CsCoBr3 (Pm-3m)

CsCoBr3 was built from CsCuBr3 (I4/mmm) by replacing Cu by Co.

Structure relaxed by r2SCAN in the program VASP. Relaxed separately: PBEsol (VASP) and the machine-learned potential PET-OMat-S.

Computing times, on virtual CPUs of a shared Intel Xeon server
Method | k-points | One run
r2SCAN (VASP) | 6×6×6 | not given
r2SCAN (GPAW) | 6×6×6 | 16 min on 8 CPUs
PBEsol (VASP) | 6×6×6 | not given
HLE17 (VASP) | 6×6×6 | not given
SCAN (VASP) | 6×6×6 | not given
HSE12 (VASP) | 3×3×3 | not given
PET-OMat-S | n/a | under 1 s on 1 CPU
PBEsol+DMFT (w2dynamics) | 6×6×6 | not given
One run is the wall time to compute the 10-atom cell from scratch, at fixed geometry with those k-points, plus any analysis of its bands, orbitals and charges, which differs between methods. DMFT's k-points and times are for primitive cells, which can have fewer atoms, and one run covers its bands and all the iterations of its loop.

A machine-learned potential finds that this structure, once disturbed, distorts and gains at least 107 meV per atom. r2SCAN tends to overstate a metal's moments. r2SCAN often misses the gap of magnetic compounds like this one. The formation energy's elemental references include the Br2 molecule. Bulk CsCoBr3 was computed with parallel spins. At its relaxed geometry under PBEsol, one antiparallel start ends about 180 meV per magnetic atom lower, so the moment, gap and stability given are not the ground state's. A review of the runs doubts the band gap from PBEsol+DMFT (w2dynamics), as the run may have ended in a false, metastable or unconverged electronic or spin state.

The crystal is cubic (Pm-3m). Its 10-atom cell in POSCAR format:
CsCoBr3
1.0
5.2571 0 5.2571
5.2571 0 -5.2571
-5.2571 5.2571 0
Co Br Cs
2 6 2
Direct
0 0 0
0.5 0.5 0
0.25 0.25 0
0.75 0.75 0
0.25 0.25 0.5
0.75 0.75 0.5
0.25 0.75 0
0.75 0.25 0
0.75 0.25 0.5
0.25 0.75 0.5

Method | Formation energy (eV/atom) | Spin moment per atom (μB) | Volume per atom (Å³) | Bulk modulus (GPa)
r2SCAN | −1.189 | 0.58 | 29.06 | 36
PBEsol | −0.940 | 0.48 | 26.87 | 31
PET-OMat-S | −0.964 | n/a | 30.05 | 27

It has no band gap in r2SCAN, and the states at the Fermi level are mainly Co d. The hybrid HSE06 in the program VASP has no result, as it failed a test of convergence. Dynamical mean-field theory (PBEsol+DMFT in w2dynamics; U = 8.1 eV and J = 0.88 eV on Co d; a static U of 3 eV on Br p) describes the paramagnet at 600 K. Such results depend on U and J, and a gap is typically 0.6 eV off. The paramagnet is an insulator, whose gap is set by a wide band with few states. It has a gap of about 2.5 eV and unscreened d moments of up to 2.9 μB.

At 0 K, r2SCAN in the program GPAW finds almost no stiffness against one strain.